Relaxed structures: MgPb2Sn2Te5

In MgPb2Sn2Te5, every Mg atom was replaced by Zn, Cd or Hg. Each began in the structure of MgPb2Sn2Te5, and the atoms and the lattice relaxed within its symmetry.

MgPb2Sn2Te5 (Imm2), relaxed in HSE06 (our DFT code):
{"group": "Imm2", "cell": {"a": 4.475, "b": 6.386, "c": 22.431}, "sites": [["Mg", "2a", 0, 0, 0.4012], ["Pb", "2a", 0, 0, 0.2012], ["Pb", "2a", 0, 0, 0.8012], ["Sn", "2a", 0, 0, 0.5968], ["Sn", "2a", 0, 0, 0.9979], ["Te", "2b", 0, 0.5, 0.1953], ["Te", "2b", 0, 0.5, 0.4023], ["Te", "2b", 0, 0.5, 0.5994], ["Te", "2b", 0, 0.5, 0.8125], ["Te", "2b", 0, 0.5, 0.9922]]}

MgPb2Sn2Te5 (Imm2), relaxed in HSE12 (our DFT code):
{"group": "Imm2", "cell": {"a": 4.471, "b": 6.382, "c": 22.42}, "sites": [["Mg", "2a", 0, 0, 0.4011], ["Pb", "2a", 0, 0, 0.2011], ["Pb", "2a", 0, 0, 0.8013], ["Sn", "2a", 0, 0, 0.5969], ["Sn", "2a", 0, 0, 0.9978], ["Te", "2b", 0, 0.5, 0.1954], ["Te", "2b", 0, 0.5, 0.4023], ["Te", "2b", 0, 0.5, 0.5995], ["Te", "2b", 0, 0.5, 0.8124], ["Te", "2b", 0, 0.5, 0.9922]]}

ZnPb2Sn2Te5 (Imm2), unstable to distortion according to a learned potential, relaxed in PBEsol (our DFT code):
{"group": "Imm2", "cell": {"a": 4.339, "b": 6.293, "c": 22.145}, "sites": [["Pb", "2a", 0, 0, 0.2057], ["Pb", "2a", 0, 0, 0.8001], ["Sn", "2a", 0, 0, 0.5929], ["Sn", "2a", 0, 0, 0.9984], ["Te", "2b", 0, 0.5, 0.1926], ["Te", "2b", 0, 0.5, 0.4021], ["Te", "2b", 0, 0.5, 0.6006], ["Te", "2b", 0, 0.5, 0.8176], ["Te", "2b", 0, 0.5, 0.9886], ["Zn", "2a", 0, 0, 0.4015]]}

ZnPb2Sn2Te5 (Imm2), unstable to distortion according to a learned potential, relaxed in HSE06 (our DFT code):
{"group": "Imm2", "cell": {"a": 4.428, "b": 6.375, "c": 22.628}, "sites": [["Pb", "2a", 0, 0, 0.1973], ["Pb", "2a", 0, 0, 0.7987], ["Sn", "2a", 0, 0, 0.5921], ["Sn", "2a", 0, 0, 0.9949], ["Te", "2b", 0, 0.5, 0.1997], ["Te", "2b", 0, 0.5, 0.4056], ["Te", "2b", 0, 0.5, 0.6022], ["Te", "2b", 0, 0.5, 0.8213], ["Te", "2b", 0, 0.5, 0.9967], ["Zn", "2a", 0, 0, 0.3916]]}

ZnPb2Sn2Te5 (Imm2), unstable to distortion according to a learned potential, relaxed in HSE12 (our DFT code):
{"group": "Imm2", "cell": {"a": 4.433, "b": 6.364, "c": 22.867}, "sites": [["Pb", "2a", 0, 0, 0.195], ["Pb", "2a", 0, 0, 0.7983], ["Sn", "2a", 0, 0, 0.5915], ["Sn", "2a", 0, 0, 0.9944], ["Te", "2b", 0, 0.5, 0.2026], ["Te", "2b", 0, 0.5, 0.407], ["Te", "2b", 0, 0.5, 0.6026], ["Te", "2b", 0, 0.5, 0.8215], ["Te", "2b", 0, 0.5, 0.9998], ["Zn", "2a", 0, 0, 0.3873]]}

CdPb2Sn2Te5 (Imm2), relaxed in PBEsol (our DFT code):
{"group": "Imm2", "cell": {"a": 4.443, "b": 6.324, "c": 22.191}, "sites": [["Cd", "2a", 0, 0, 0.4018], ["Pb", "2a", 0, 0, 0.202], ["Pb", "2a", 0, 0, 0.8005], ["Sn", "2a", 0, 0, 0.5968], ["Sn", "2a", 0, 0, 0.9985], ["Te", "2b", 0, 0.5, 0.1952], ["Te", "2b", 0, 0.5, 0.402], ["Te", "2b", 0, 0.5, 0.5985], ["Te", "2b", 0, 0.5, 0.81], ["Te", "2b", 0, 0.5, 0.9946]]}

CdPb2Sn2Te5 (Imm2), relaxed in HSE06 (our DFT code):
{"group": "Imm2", "cell": {"a": 4.502, "b": 6.407, "c": 22.407}, "sites": [["Cd", "2a", 0, 0, 0.4013], ["Pb", "2a", 0, 0, 0.2005], ["Pb", "2a", 0, 0, 0.8012], ["Sn", "2a", 0, 0, 0.5974], ["Sn", "2a", 0, 0, 0.9979], ["Te", "2b", 0, 0.5, 0.1958], ["Te", "2b", 0, 0.5, 0.4023], ["Te", "2b", 0, 0.5, 0.5988], ["Te", "2b", 0, 0.5, 0.8101], ["Te", "2b", 0, 0.5, 0.9947]]}

CdPb2Sn2Te5 (Imm2), relaxed in HSE12 (our DFT code):
{"group": "Imm2", "cell": {"a": 4.497, "b": 6.403, "c": 22.391}, "sites": [["Cd", "2a", 0, 0, 0.4012], ["Pb", "2a", 0, 0, 0.2003], ["Pb", "2a", 0, 0, 0.8012], ["Sn", "2a", 0, 0, 0.5974], ["Sn", "2a", 0, 0, 0.9977], ["Te", "2b", 0, 0.5, 0.1959], ["Te", "2b", 0, 0.5, 0.4024], ["Te", "2b", 0, 0.5, 0.599], ["Te", "2b", 0, 0.5, 0.8103], ["Te", "2b", 0, 0.5, 0.9946]]}

HgPb2Sn2Te5 (Imm2), relaxed in TM (VASP):
{"group": "Imm2", "cell": {"a": 4.444, "b": 6.301, "c": 22.324}, "sites": [["Hg", "2a", 0, 0, 0.4034], ["Pb", "2a", 0, 0, 0.2039], ["Pb", "2a", 0, 0, 0.7997], ["Sn", "2a", 0, 0, 0.5958], ["Sn", "2a", 0, 0, 0.9985], ["Te", "2b", 0, 0.5, 0.1939], ["Te", "2b", 0, 0.5, 0.4018], ["Te", "2b", 0, 0.5, 0.5971], ["Te", "2b", 0, 0.5, 0.8075], ["Te", "2b", 0, 0.5, 0.9985]]}

HgPb2Sn2Te5 (Imm2), relaxed in HSE06 (our DFT code):
{"group": "Imm2", "cell": {"a": 4.488, "b": 6.379, "c": 22.499}, "sites": [["Hg", "2a", 0, 0, 0.4037], ["Pb", "2a", 0, 0, 0.2033], ["Pb", "2a", 0, 0, 0.8013], ["Sn", "2a", 0, 0, 0.5971], ["Sn", "2a", 0, 0, 0.999], ["Te", "2b", 0, 0.5, 0.1943], ["Te", "2b", 0, 0.5, 0.401], ["Te", "2b", 0, 0.5, 0.5968], ["Te", "2b", 0, 0.5, 0.8067], ["Te", "2b", 0, 0.5, 0.9969]]}

HgPb2Sn2Te5 (Imm2), relaxed in HSE12 (our DFT code):
{"group": "Imm2", "cell": {"a": 4.505, "b": 6.385, "c": 22.601}, "sites": [["Hg", "2a", 0, 0, 0.4109], ["Pb", "2a", 0, 0, 0.2057], ["Pb", "2a", 0, 0, 0.8036], ["Sn", "2a", 0, 0, 0.0003], ["Sn", "2a", 0, 0, 0.6], ["Te", "2b", 0, 0.5, 0.191], ["Te", "2b", 0, 0.5, 0.3974], ["Te", "2b", 0, 0.5, 0.5934], ["Te", "2b", 0, 0.5, 0.8038], ["Te", "2b", 0, 0.5, 0.9939]]}

CdPb2Sn2Te5 (Imm2), held on the lattice of MgPb2Sn2Te5, relaxed in r2SCAN (our DFT code):
{"group": "Imm2", "cell": {"a": 4.486, "b": 6.399, "c": 22.5}, "sites": [["Cd", "2a", 0, 0, 0.4015], ["Pb", "2a", 0, 0, 0.201], ["Pb", "2a", 0, 0, 0.8011], ["Sn", "2a", 0, 0, 0.5973], ["Sn", "2a", 0, 0, 0.9981], ["Te", "2b", 0, 0.5, 0.1956], ["Te", "2b", 0, 0.5, 0.4023], ["Te", "2b", 0, 0.5, 0.5985], ["Te", "2b", 0, 0.5, 0.8098], ["Te", "2b", 0, 0.5, 0.9948]]}

CdPb2Sn2Te5 (Imm2), held on the lattice of MgPb2Sn2Te5, relaxed in PBEsol (our DFT code):
{"group": "Imm2", "cell": {"a": 4.442, "b": 6.315, "c": 22.167}, "sites": [["Cd", "2a", 0, 0, 0.4018], ["Pb", "2a", 0, 0, 0.202], ["Pb", "2a", 0, 0, 0.8005], ["Sn", "2a", 0, 0, 0.5967], ["Sn", "2a", 0, 0, 0.9985], ["Te", "2b", 0, 0.5, 0.1952], ["Te", "2b", 0, 0.5, 0.402], ["Te", "2b", 0, 0.5, 0.5985], ["Te", "2b", 0, 0.5, 0.81], ["Te", "2b", 0, 0.5, 0.9947]]}

CdPb2Sn2Te5 (Imm2), held on the lattice of MgPb2Sn2Te5, relaxed in HSE06 (our DFT code):
{"group": "Imm2", "cell": {"a": 4.477, "b": 6.384, "c": 22.425}, "sites": [["Cd", "2a", 0, 0, 0.4014], ["Pb", "2a", 0, 0, 0.2007], ["Pb", "2a", 0, 0, 0.8011], ["Sn", "2a", 0, 0, 0.5973], ["Sn", "2a", 0, 0, 0.998], ["Te", "2b", 0, 0.5, 0.1957], ["Te", "2b", 0, 0.5, 0.4023], ["Te", "2b", 0, 0.5, 0.5987], ["Te", "2b", 0, 0.5, 0.81], ["Te", "2b", 0, 0.5, 0.9948]]}

CdPb2Sn2Te5 (Imm2), held on the lattice of MgPb2Sn2Te5, relaxed in HSE12 (our DFT code):
{"group": "Imm2", "cell": {"a": 4.473, "b": 6.38, "c": 22.414}, "sites": [["Cd", "2a", 0, 0, 0.4013], ["Pb", "2a", 0, 0, 0.2005], ["Pb", "2a", 0, 0, 0.8012], ["Sn", "2a", 0, 0, 0.5974], ["Sn", "2a", 0, 0, 0.9978], ["Te", "2b", 0, 0.5, 0.1958], ["Te", "2b", 0, 0.5, 0.4023], ["Te", "2b", 0, 0.5, 0.5989], ["Te", "2b", 0, 0.5, 0.8102], ["Te", "2b", 0, 0.5, 0.9946]]}
